Relaxed structures: NbW4Mo5

Films of NbW4Mo5 were cut with (110) or (101) faces. Each has the bulk's composition, and bare surfaces. Indices refer to the conventional cell of the ordered crystal (P4/mmm). On the cubic axes of the simpler crystal in which Nb and W aren't told apart, (110) is of the type {110} and (101) is of the type {510}. The in-plane lattice was held at the bulk's, and all atoms relaxed.

NbW4Mo5 (P4/mmm), relaxed in r2SCAN+SOC:
{"group": "P4/mmm", "cell": {"a": 3.169, "c": 15.883}, "sites": [["Mo", "1d", 0.5, 0.5, 0.5], ["Mo", "2h", 0.5, 0.5, 0.1036], ["Mo", "2h", 0.5, 0.5, 0.3018], ["Nb", "1a", 0, 0, 0], ["W", "2g", 0, 0, 0.2015], ["W", "2g", 0, 0, 0.4006]]}

The (110) surface of NbW4Mo5 (P4/mmm), 8.9 Å film, relaxed in r2SCAN:
40
Lattice="15.8876 0 0 0 4.4808 0 0 0 19.6829" pbc="T T F"
Mo 1.685 0 6.519
Mo 4.81 0 6.536
Mo 7.944 0 6.534
Mo 11.077 0 6.536
Mo 14.203 0 6.519
Nb 0 2.24 6.459
W 3.218 2.24 6.618
W 6.376 2.24 6.61
W 9.512 2.24 6.61
W 12.669 2.24 6.618
Nb 0 0 8.683
W 3.188 0 8.709
W 6.362 0 8.714
W 9.526 0 8.714
W 12.699 0 8.709
Mo 1.628 2.24 8.71
Mo 4.788 2.24 8.725
Mo 7.944 2.24 8.723
Mo 11.1 2.24 8.725
Mo 14.26 2.24 8.71
Mo 1.628 0 10.973
Mo 4.788 0 10.958
Mo 7.944 0 10.96
Mo 11.1 0 10.958
Mo 14.26 0 10.973
Nb 0 2.24 11
W 3.188 2.24 10.974
W 6.362 2.24 10.969
W 9.526 2.24 10.969
W 12.699 2.24 10.974
W 3.218 0 13.065
W 6.376 0 13.072
W 9.512 0 13.072
W 12.669 0 13.065
Mo 4.81 2.24 13.147
Mo 7.944 2.24 13.149
Mo 11.077 2.24 13.147
Nb 0 0 13.224
Mo 1.685 2.24 13.164
Mo 14.203 2.24 13.164

The (110) surface of NbW4Mo5 (P4/mmm), 8.9 Å film, relaxed in PBEsol:
40
Lattice="15.7798 0 0 0 4.4551 0 0 0 19.6829" pbc="T T F"
Mo 1.666 0 6.543
Mo 14.113 0 6.543
Nb 0 2.228 6.485
Mo 4.776 0 6.558
Mo 7.89 0 6.555
Mo 11.004 0 6.558
W 3.195 2.228 6.632
W 6.33 2.228 6.623
W 9.449 2.228 6.623
W 12.585 2.228 6.632
Nb 0 0 8.692
W 3.164 0 8.719
W 6.318 0 8.723
W 9.462 0 8.723
W 12.616 0 8.719
Mo 1.608 2.228 8.719
Mo 4.753 2.228 8.733
Mo 7.89 2.228 8.732
Mo 11.027 2.228 8.733
Mo 14.171 2.228 8.719
Mo 4.753 0 10.95
Mo 11.027 0 10.95
Mo 1.608 0 10.964
Mo 7.89 0 10.951
Mo 14.171 0 10.964
Nb 0 2.228 10.991
W 3.164 2.228 10.964
W 6.318 2.228 10.96
W 9.462 2.228 10.96
W 12.616 2.228 10.964
W 3.195 0 13.051
W 6.33 0 13.06
W 9.449 0 13.06
W 12.585 0 13.051
Mo 1.666 2.228 13.14
Mo 4.776 2.228 13.125
Mo 7.89 2.228 13.128
Mo 11.004 2.228 13.125
Mo 14.113 2.228 13.14
Nb 0 0 13.198

The (110) surface of NbW4Mo5 (P4/mmm), 8.9 Å film, relaxed in r2SCAN+SOC:
40
Lattice="15.8829 0 0 0 4.4822 0 0 0 19.6829" pbc="T T F"
Mo 1.681 0 6.517
Mo 4.807 0 6.538
Mo 7.941 0 6.534
Mo 11.076 0 6.538
Mo 14.201 0 6.517
Nb 0 2.241 6.456
W 3.216 2.241 6.616
W 6.372 2.241 6.607
W 9.511 2.241 6.607
W 12.667 2.241 6.616
Nb 0 0 8.683
W 3.189 0 8.709
W 6.36 0 8.713
W 9.523 0 8.713
W 12.694 0 8.709
Mo 1.626 2.241 8.711
Mo 4.787 2.241 8.727
Mo 7.941 2.241 8.724
Mo 11.096 2.241 8.727
Mo 14.256 2.241 8.711
Mo 1.626 0 10.972
Mo 4.787 0 10.956
Mo 7.941 0 10.959
Mo 11.096 0 10.956
Mo 14.256 0 10.972
Nb 0 2.241 11
W 3.189 2.241 10.974
W 6.36 2.241 10.97
W 9.523 2.241 10.97
W 12.694 2.241 10.974
W 3.216 0 13.067
W 6.372 0 13.075
W 9.511 0 13.075
W 12.667 0 13.067
Mo 4.807 2.241 13.145
Mo 7.941 2.241 13.149
Mo 11.076 2.241 13.145
Nb 0 0 13.227
Mo 1.681 2.241 13.166
Mo 14.201 2.241 13.166

The (101) surface of NbW4Mo5 (P4/mmm), 9.3 Å film, relaxed in r2SCAN:
30
Lattice="16.2005 0 0 0 3.1684 0 0 0 21.6538" pbc="T T F"
Mo 1.291 1.584 6.648
W 9.256 0 6.719
W 12.412 0 7.33
Mo 4.395 1.584 7.303
Nb 15.66 0 7.626
Mo 7.529 1.584 7.719
W 2.516 0 8.329
Mo 10.582 1.584 8.33
W 5.598 0 8.922
Mo 13.674 1.584 8.898
W 8.694 0 9.617
Mo 0.659 1.584 9.602
W 11.825 0 10.251
Mo 3.762 1.584 10.26
Nb 14.959 0 10.827
Mo 6.858 1.584 10.827
W 1.891 0 11.403
Mo 9.954 1.584 11.394
W 5.023 0 12.037
Mo 13.058 1.584 12.052
W 8.118 0 12.732
Mo 0.043 1.584 12.756
W 11.201 0 13.325
Mo 3.135 1.584 13.324
Mo 6.187 1.584 13.934
Nb 14.257 0 14.028
W 1.304 0 14.324
Mo 9.322 1.584 14.351
W 4.46 0 14.935
Mo 12.426 1.584 15.006

The (101) surface of NbW4Mo5 (P4/mmm), 9.3 Å film, relaxed in PBEsol:
30
Lattice="16.0912 0 0 0 3.1502 0 0 0 21.6538" pbc="T T F"
W 9.2 0 6.744
Mo 1.288 1.575 6.688
W 12.329 0 7.335
Mo 4.363 1.575 7.315
Nb 15.534 0 7.653
Mo 7.464 1.575 7.739
Mo 10.513 1.575 8.347
W 2.494 0 8.356
W 5.565 0 8.94
Mo 13.593 1.575 8.915
W 8.637 0 9.617
Mo 0.647 1.575 9.606
W 11.751 0 10.245
Mo 3.737 1.575 10.259
Nb 14.858 0 10.827
Mo 6.812 1.575 10.827
W 1.873 0 11.409
Mo 9.887 1.575 11.395
W 4.987 0 12.037
Mo 12.977 1.575 12.048
W 8.059 0 12.714
Mo 0.031 1.575 12.738
W 11.13 0 13.298
Mo 3.111 1.575 13.307
Mo 6.16 1.575 13.915
Nb 14.181 0 14.001
W 1.295 0 14.319
Mo 9.261 1.575 14.339
W 4.425 0 14.91
Mo 12.336 1.575 14.966

The (101) surface of NbW4Mo5 (P4/mmm), 9.3 Å film, relaxed in r2SCAN+SOC:
30
Lattice="16.196 0 0 0 3.1694 0 0 0 21.6538" pbc="T T F"
Mo 1.295 1.585 6.649
W 9.257 0 6.713
W 12.407 0 7.325
Mo 4.392 1.585 7.303
Nb 15.653 0 7.628
Mo 7.522 1.585 7.72
W 2.516 0 8.333
Mo 10.579 1.585 8.328
W 5.598 0 8.925
Mo 13.674 1.585 8.898
W 8.691 0 9.612
Mo 0.66 1.585 9.603
W 11.822 0 10.248
Mo 3.762 1.585 10.26
Nb 14.954 0 10.827
Mo 6.856 1.585 10.827
W 1.891 0 11.406
Mo 9.951 1.585 11.394
W 5.022 0 12.041
Mo 13.052 1.585 12.051
W 8.115 0 12.728
Mo 0.038 1.585 12.756
W 11.197 0 13.321
Mo 3.134 1.585 13.326
Mo 6.191 1.585 13.933
Nb 14.256 0 14.026
W 1.305 0 14.329
Mo 9.321 1.585 14.351
W 4.456 0 14.941
Mo 12.418 1.585 15.005
